Relaxed structures: HfPt3S3Se5

Sheets with different numbers of (100) layers were taken from layered HfPt3S3Se5, stacked as in the bulk. Indices refer to the conventional cell of the ordered crystal (Pm). Each sheet stands free in vacuum, and its atoms and in-plane lattice relaxed.

HfPt3S3Se5 (Pm), relaxed in PBE+D3(BJ) (VASP):
{"group": "Pm", "cell": {"a": 5.414, "b": 3.671, "c": 12.403, "beta": 91.48}, "sites": [["Hf", "1a", 0.9736, 0, 0.9762], ["Pt", "1a", 0.0102, 0, 0.5024], ["Pt", "1b", 0.0156, 0.5, 0.2512], ["Pt", "1b", 0.9883, 0.5, 0.762], ["S", "1a", 0.254, 0, 0.8251], ["S", "1b", 0.6922, 0.5, 0.9125], ["S", "1b", 0.7967, 0.5, 0.4159], ["Se", "1a", 0.2714, 0, 0.3371], ["Se", "1a", 0.7478, 0, 0.669], ["Se", "1a", 0.7482, 0, 0.1726], ["Se", "1b", 0.2441, 0.5, 0.5963], ["Se", "1b", 0.258, 0.5, 0.0797]]}

A sheet of HfPt3S3Se5 (Pm), 1 layer, relaxed in r2SCAN+D3(BJ) (VASP):
12
Lattice="3.6486 0 0 0 12.323 0 0 0 16.1319" pbc="T T F"
S 1.824 1.068 6.563
Se 0 10.135 6.712
Se 0 4.051 6.819
S 1.824 7.177 7.021
Hf 0 0.185 8.045
Pt 1.824 2.971 8.139
Pt 0 6.151 8.211
Pt 1.824 9.244 8.194
S 0 2.171 9.545
Se 1.824 5.042 9.503
Se 0 8.242 9.582
Se 1.824 11.34 9.619

A sheet of HfPt3S3Se5 (Pm), 1 layer, relaxed in PBE+D3(BJ) (VASP):
12
Lattice="3.6539 0 0 0 12.2972 0 0 0 16.1319" pbc="T T F"
S 1.827 1.065 6.501
Se 0 10.132 6.723
Se 0 4.018 6.819
S 1.827 7.151 7.033
Hf 0 0.249 8.02
Pt 1.827 2.925 8.143
Pt 0 6.123 8.22
Pt 1.827 9.23 8.201
Se 1.827 5.007 9.518
S 0 2.17 9.585
Se 0 8.222 9.597
Se 1.827 11.343 9.596

A sheet of HfPt3S3Se5 (Pm), 2 layers, relaxed in r2SCAN+D3(BJ) (VASP):
24
Lattice="3.6536 0 0 0 12.3482 0 0 0 21.5317" pbc="T T F"
S 1.827 1.088 6.351
Se 0 4.078 6.637
Se 0 10.148 6.587
S 1.827 7.201 6.895
Hf 0 0.218 7.833
Pt 1.827 2.983 7.946
Pt 0 6.165 8.068
Pt 1.827 9.263 8.075
S 0 2.182 9.342
Se 1.827 5.038 9.336
Se 1.827 11.406 9.418
Se 0 8.247 9.453
S 1.827 1.199 12.145
Se 0 10.321 12.306
Se 0 4.186 12.388
S 1.827 7.33 12.569
Hf 0 0.355 13.64
Pt 1.827 3.113 13.709
Pt 0 6.301 13.752
Pt 1.827 9.399 13.754
S 0 2.328 15.135
Se 1.827 5.203 15.051
Se 0 8.383 15.138
Se 1.827 11.49 15.18

A sheet of HfPt3S3Se5 (Pm), 2 layers, relaxed in PBE+D3(BJ) (VASP):
24
Lattice="3.6638 0 0 0 12.3591 0 0 0 21.5317" pbc="T T F"
S 1.832 1.11 6.411
Se 0 4.092 6.814
Se 0 10.147 6.804
S 1.832 7.194 7.158
Hf 0 0.288 7.912
Pt 1.832 2.954 8.102
Pt 0 6.154 8.317
Pt 1.832 9.277 8.311
S 0 2.162 9.499
Se 1.832 11.481 9.53
Se 1.832 4.99 9.554
Se 0 8.263 9.701
S 1.832 1.172 11.967
Se 0 10.395 12.126
Se 0 4.139 12.223
S 1.832 7.314 12.345
Hf 0 0.436 13.507
Pt 0 6.289 13.533
Pt 1.832 9.406 13.525
Pt 1.832 3.07 13.564
Se 1.832 5.211 14.863
Se 0 8.379 14.915
S 0 2.348 15.047
Se 1.832 11.478 14.979
